Relaxed structures: SiTe2

In SiTe2, one Te atom in 36 was replaced by As or Bi. All runs used one cell of 54 atoms, in which the atoms and the lattice relaxed.

As substituting for Te in SiTe2 (P-3m1), 1 in 36, relaxed in r2SCAN+D3(BJ):
{"group": "R3m", "cell": {"a": 11.287, "c": 40.47}, "sites": [["As", "3a", 0, 0, 0.0768], ["Si", "9b", 0.2107, 0.1053, 0.1108], ["Si", "9b", 0.2215, 0.4429, 0.1113], ["Si", "9b", 0.2219, 0.1109, 0.9447], ["Si", "9b", 0.2219, 0.4439, 0.9448], ["Si", "9b", 0.2221, 0.4441, 0.4426], ["Si", "9b", 0.2222, 0.4444, 0.2778], ["Te", "3a", 0, 0, 0.2384], ["Te", "3a", 0, 0, 0.4048], ["Te", "3a", 0, 0, 0.5714], ["Te", "3a", 0, 0, 0.7361], ["Te", "3a", 0, 0, 0.9048], ["Te", "9b", 0.1073, 0.5537, 0.8193], ["Te", "9b", 0.1092, 0.5546, 0.1505], ["Te", "9b", 0.1106, 0.2212, 0.9846], ["Te", "9b", 0.1108, 0.5554, 0.9845], ["Te", "9b", 0.1109, 0.2219, 0.8158], ["Te", "9b", 0.1111, 0.5555, 0.3176], ["Te", "18c", 0, 0.3327, 0.9049], ["Te", "18c", 0.0023, 0.3304, 0.0708]]}

As substituting for Te in SiTe2 (P-3m1), 1 in 36, relaxed in rVV10:
{"group": "R3m", "cell": {"a": 11.476, "c": 40.396}, "sites": [["As", "3a", 0, 0, 0.0763], ["Si", "9b", 0.2115, 0.1058, 0.1111], ["Si", "9b", 0.2216, 0.4432, 0.1113], ["Si", "9b", 0.2219, 0.1109, 0.9447], ["Si", "9b", 0.2219, 0.4437, 0.9451], ["Si", "9b", 0.2221, 0.4442, 0.4423], ["Si", "9b", 0.2222, 0.4443, 0.2775], ["Te", "3a", 0, 0, 0.2372], ["Te", "3a", 0, 0, 0.4033], ["Te", "3a", 0, 0, 0.5697], ["Te", "3a", 0, 0, 0.7346], ["Te", "3a", 0, 0, 0.9033], ["Te", "9b", 0.1069, 0.5534, 0.8209], ["Te", "9b", 0.1086, 0.5543, 0.1518], ["Te", "9b", 0.11, 0.22, 0.9861], ["Te", "9b", 0.1102, 0.5551, 0.9859], ["Te", "9b", 0.1106, 0.2213, 0.8171], ["Te", "9b", 0.1111, 0.2221, 0.6522], ["Te", "18c", 0.0004, 0.3322, 0.9035], ["Te", "18c", 0.0021, 0.3293, 0.0695]]}

Bi substituting for Te in SiTe2 (P-3m1), 1 in 36, relaxed in r2SCAN+D3(BJ):
{"group": "R3m", "cell": {"a": 11.327, "c": 40.447}, "sites": [["Bi", "3a", 0, 0, 0.2646], ["Si", "9b", 0.1105, 0.5552, 0.5563], ["Si", "9b", 0.1107, 0.5554, 0.223], ["Si", "9b", 0.1109, 0.5554, 0.0554], ["Si", "9b", 0.111, 0.222, 0.0558], ["Si", "9b", 0.1111, 0.2221, 0.2196], ["Si", "9b", 0.1111, 0.2222, 0.7224], ["Te", "3a", 0, 0, 0.0956], ["Te", "3a", 0, 0, 0.4284], ["Te", "3a", 0, 0, 0.5956], ["Te", "3a", 0, 0, 0.7621], ["Te", "3a", 0, 0, 0.9293], ["Te", "9b", 0.2196, 0.4393, 0.8473], ["Te", "9b", 0.2197, 0.1099, 0.5159], ["Te", "9b", 0.2216, 0.1108, 0.85], ["Te", "9b", 0.2216, 0.1108, 0.6826], ["Te", "9b", 0.2219, 0.4439, 0.0158], ["Te", "9b", 0.2222, 0.4444, 0.6827], ["Te", "18c", 0.0004, 0.3328, 0.4286], ["Te", "18c", 0.0006, 0.3296, 0.2621]]}

Bi substituting for Te in SiTe2 (P-3m1), 1 in 36, relaxed in rVV10:
{"group": "R3m", "cell": {"a": 11.521, "c": 40.309}, "sites": [["Bi", "3a", 0, 0, 0.0678], ["Si", "9b", 0.2217, 0.1108, 0.2775], ["Si", "9b", 0.2218, 0.4436, 0.7818], ["Si", "9b", 0.222, 0.4441, 0.4435], ["Si", "9b", 0.2221, 0.4442, 0.6115], ["Si", "9b", 0.2221, 0.4442, 0.1097], ["Si", "9b", 0.2222, 0.1111, 0.6108], ["Te", "3a", 0, 0, 0.2362], ["Te", "3a", 0, 0, 0.4018], ["Te", "3a", 0, 0, 0.5695], ["Te", "3a", 0, 0, 0.736], ["Te", "3a", 0, 0, 0.9038], ["Te", "9b", 0.104, 0.552, 0.8214], ["Te", "9b", 0.1091, 0.2183, 0.8188], ["Te", "9b", 0.1105, 0.221, 0.6521], ["Te", "9b", 0.1106, 0.5553, 0.9854], ["Te", "9b", 0.1106, 0.2211, 0.4841], ["Te", "9b", 0.1108, 0.5554, 0.6525], ["Te", "18c", 0.002, 0.3344, 0.5699], ["Te", "18c", 0.007, 0.3384, 0.7364]]}
